Relaxed structures: ZrNi2Al5

In ZrNi2Al5, one Zr atom in 5 was replaced by Ti, Hf or W. All runs used one cell of 40 atoms, in which the atoms and the lattice relaxed.

ZrNi2Al5 (I4/mmm), relaxed in r2SCAN+SOC:
{"group": "I4/mmm", "cell": {"a": 3.997, "c": 14.49}, "sites": [["Al", "2b", 0, 0, 0.5], ["Al", "8g", 0, 0.5, 0.1485], ["Ni", "4e", 0, 0, 0.2395], ["Zr", "2a", 0, 0, 0]]}

ZrNi2Al5 (I4/mmm), relaxed in HSE06:
{"group": "I4/mmm", "cell": {"a": 4.002, "c": 14.478}, "sites": [["Al", "2b", 0, 0, 0.5], ["Al", "8g", 0, 0.5, 0.1487], ["Ni", "4e", 0, 0, 0.2378], ["Zr", "2a", 0, 0, 0]]}

Ti substituting for Zr in ZrNi2Al5 (I4/mmm), 1 in 5, relaxed in r2SCAN:
{"group": "I4/m", "cell": {"a": 8.902, "c": 14.449}, "sites": [["Al", "2b", 0, 0, 0.5], ["Al", "8g", 0, 0.5, 0.1482], ["Al", "8h", 0.0987, 0.2947, 0], ["Al", "16i", 0.0989, 0.8018, 0.147], ["Al", "16i", 0.1007, 0.7993, 0.352], ["Ni", "4e", 0, 0, 0.241], ["Ni", "16i", 0.1003, 0.2996, 0.2603], ["Ti", "2a", 0, 0, 0], ["Zr", "8h", 0.0987, 0.3005, 0.5]]}

Ti substituting for Zr in ZrNi2Al5 (I4/mmm), 1 in 5, relaxed in PBEsol:
{"group": "I4/m", "cell": {"a": 8.883, "c": 14.425}, "sites": [["Al", "2b", 0, 0, 0.5], ["Al", "8g", 0, 0.5, 0.1478], ["Al", "8h", 0.0987, 0.2949, 0], ["Al", "16i", 0.0989, 0.8017, 0.1467], ["Al", "16i", 0.1006, 0.7993, 0.3524], ["Ni", "4e", 0, 0, 0.2413], ["Ni", "16i", 0.1002, 0.2996, 0.2601], ["Ti", "2a", 0, 0, 0], ["Zr", "8h", 0.0988, 0.3005, 0.5]]}

Ti substituting for Zr in ZrNi2Al5 (I4/mmm), 1 in 5, relaxed in HSE06:
{"group": "I4/m", "cell": {"a": 8.913, "c": 14.439}, "sites": [["Al", "2b", 0, 0, 0.5], ["Al", "8g", 0, 0.5, 0.1484], ["Al", "8h", 0.0986, 0.2944, 0], ["Al", "16i", 0.0989, 0.8017, 0.1471], ["Al", "16i", 0.1006, 0.7994, 0.3518], ["Ni", "4e", 0, 0, 0.2393], ["Ni", "16i", 0.1004, 0.2997, 0.2619], ["Ti", "2a", 0, 0, 0], ["Zr", "8h", 0.0985, 0.3005, 0.5]]}

Hf substituting for Zr in ZrNi2Al5 (I4/mmm), 1 in 5, relaxed in r2SCAN:
{"group": "I4/m", "cell": {"a": 8.93, "c": 14.477}, "sites": [["Al", "2b", 0, 0, 0.5], ["Al", "8g", 0, 0.5, 0.1485], ["Al", "8h", 0.0998, 0.2992, 0], ["Al", "16i", 0.0997, 0.8004, 0.1482], ["Al", "16i", 0.1002, 0.7999, 0.3516], ["Hf", "2a", 0, 0, 0], ["Ni", "4e", 0, 0, 0.24], ["Ni", "16i", 0.1, 0.2998, 0.2605], ["Zr", "8h", 0.0997, 0.3001, 0.5]]}

Hf substituting for Zr in ZrNi2Al5 (I4/mmm), 1 in 5, relaxed in PBEsol:
{"group": "I4/m", "cell": {"a": 8.911, "c": 14.452}, "sites": [["Al", "2b", 0, 0, 0.5], ["Al", "8g", 0, 0.5, 0.1481], ["Al", "8h", 0.0998, 0.2993, 0], ["Al", "16i", 0.0998, 0.8004, 0.1479], ["Al", "16i", 0.1002, 0.7999, 0.352], ["Hf", "2a", 0, 0, 0], ["Ni", "4e", 0, 0, 0.2402], ["Ni", "16i", 0.1, 0.2998, 0.2602], ["Zr", "8h", 0.0997, 0.3001, 0.5]]}

Hf substituting for Zr in ZrNi2Al5 (I4/mmm), 1 in 5, relaxed in HSE06:
{"group": "I4/m", "cell": {"a": 8.945, "c": 14.47}, "sites": [["Al", "2b", 0, 0, 0.5], ["Al", "8g", 0, 0.5, 0.1486], ["Al", "8h", 0.0999, 0.2996, 0], ["Al", "16i", 0.0998, 0.8002, 0.1485], ["Al", "16i", 0.1002, 0.7999, 0.3514], ["Hf", "2a", 0, 0, 0], ["Ni", "4e", 0, 0, 0.2382], ["Ni", "16i", 0.0999, 0.2998, 0.2621], ["Zr", "8h", 0.0998, 0.3001, 0.5]]}

W substituting for Zr in ZrNi2Al5 (I4/mmm), 1 in 5, relaxed in r2SCAN:
{"group": "I4/m", "cell": {"a": 8.891, "c": 14.382}, "sites": [["Al", "2b", 0, 0, 0.5], ["Al", "8g", 0, 0.5, 0.1487], ["Al", "8h", 0.0987, 0.2944, 0], ["Al", "16i", 0.0988, 0.8022, 0.1477], ["Al", "16i", 0.1012, 0.7982, 0.3525], ["Ni", "4e", 0, 0, 0.2432], ["Ni", "16i", 0.0996, 0.2981, 0.2594], ["W", "2a", 0, 0, 0], ["Zr", "8h", 0.0991, 0.3014, 0.5]]}

W substituting for Zr in ZrNi2Al5 (I4/mmm), 1 in 5, relaxed in PBEsol:
{"group": "I4/m", "cell": {"a": 8.873, "c": 14.365}, "sites": [["Al", "2b", 0, 0, 0.5], ["Al", "8g", 0, 0.5, 0.1484], ["Al", "8h", 0.0987, 0.2946, 0], ["Al", "16i", 0.0988, 0.8021, 0.1475], ["Al", "16i", 0.1013, 0.7982, 0.3529], ["Ni", "4e", 0, 0, 0.2437], ["Ni", "16i", 0.0995, 0.2981, 0.2593], ["W", "2a", 0, 0, 0], ["Zr", "8h", 0.0991, 0.3014, 0.5]]}

W substituting for Zr in ZrNi2Al5 (I4/mmm), 1 in 5, relaxed in r2SCAN+SOC:
{"group": "I4/m", "cell": {"a": 8.891, "c": 14.383}, "sites": [["Al", "2b", 0, 0, 0.5], ["Al", "8g", 0, 0.5, 0.1487], ["Al", "8h", 0.0987, 0.2945, 0], ["Al", "16i", 0.0988, 0.8022, 0.1477], ["Al", "16i", 0.1012, 0.7982, 0.3525], ["Ni", "4e", 0, 0, 0.2432], ["Ni", "16i", 0.0996, 0.2981, 0.2594], ["W", "2a", 0, 0, 0], ["Zr", "8h", 0.0991, 0.3014, 0.5]]}

W substituting for Zr in ZrNi2Al5 (I4/mmm), 1 in 5, relaxed in HSE06:
{"group": "I4/m", "cell": {"a": 8.896, "c": 14.387}, "sites": [["Al", "2b", 0, 0, 0.5], ["Al", "8g", 0, 0.5, 0.1489], ["Al", "8h", 0.0986, 0.2946, 0], ["Al", "16i", 0.0989, 0.8019, 0.1479], ["Al", "16i", 0.101, 0.7982, 0.3524], ["Ni", "4e", 0, 0, 0.2412], ["Ni", "16i", 0.0998, 0.298, 0.2607], ["W", "2a", 0, 0, 0], ["Zr", "8h", 0.0991, 0.3014, 0.5]]}
